Relaxed structures: HfZrSSe3

In HfZrSSe3, a fraction x of the Hf atoms was replaced by Ti. Every composition used one cell of 12 atoms with 2 of these sites, and the atoms and the lattice relaxed.

HfZrSSe3 (P1), relaxed in rVV10:
12
Lattice="-3.978 1.8886 -5.6913 -6.9437 -1.8883 0.1351 -2.9662 3.7778 5.8268" pbc="T T T"
Se -6.362 1.889 -4.481
Zr -5.422 0 -2.743
Zr -12.366 1.889 -2.608
Se -7.872 0 -1.532
Se -7.872 3.778 -1.531
S -4.678 1.889 -1.139
Hf -6.903 1.889 0.131
Hf -13.847 3.778 0.266
Se -9.328 1.889 1.345
Se -5.978 0 1.835
Se -5.978 3.778 1.836
S -7.644 1.889 4.688

HfZrSSe3 (started in P1), relaxed in r2SCAN+D3(BJ):
{"group": "Cm", "cell": {"a": 13.86, "b": 3.739, "c": 6.472, "beta": 117.8}, "sites": [["Hf", "2a", 0.0026, 0, 0.0057], ["S", "2a", 0.1161, 0, 0.4464], ["Se", "2a", 0.1304, 0.5, 0.9661], ["Se", "2a", 0.3733, 0, 0.0363], ["Se", "2a", 0.3739, 0.5, 0.544], ["Zr", "2a", 0.0037, 0.5, 0.5015]]}

HfTiZr2S2Se6 (P1), relaxed in r2SCAN+D3(BJ):
12
Lattice="-3.9611 1.8446 -5.5886 -6.8709 -1.8459 0.1016 -2.9094 3.6918 5.6913" pbc="T T T"
Se -6.253 1.845 -4.454
Zr -5.375 -0.003 -2.707
Zr -12.245 1.847 -2.607
Se -7.776 -0.048 -1.496
Se -7.779 3.74 -1.498
S -4.624 1.845 -1.121
Hf -6.83 1.844 0.105
Se -9.221 1.847 1.271
Se -5.927 -0.055 1.727
Se -5.932 3.748 1.724
S -7.603 1.845 4.608
Ti -9.755 1.843 5.774

TiZrSSe3 (P1), relaxed in rVV10:
12
Lattice="-3.9453 1.8414 -5.5792 -6.8454 -1.8386 0.1044 -2.899 3.6699 5.6776" pbc="T T T"
Se -6.272 1.841 -4.47
Zr -12.19 1.823 -2.594
Se -7.782 -0.032 -1.483
Se -7.782 3.643 -1.486
S -4.637 1.837 -1.06
Ti -6.81 -1.757 0.094
Ti -6.809 1.918 0.091
Se -9.172 1.836 1.21
Se -5.874 -0.037 1.71
Se -5.874 3.638 1.707
Zr -8.244 3.657 2.983
S -7.537 1.832 4.62
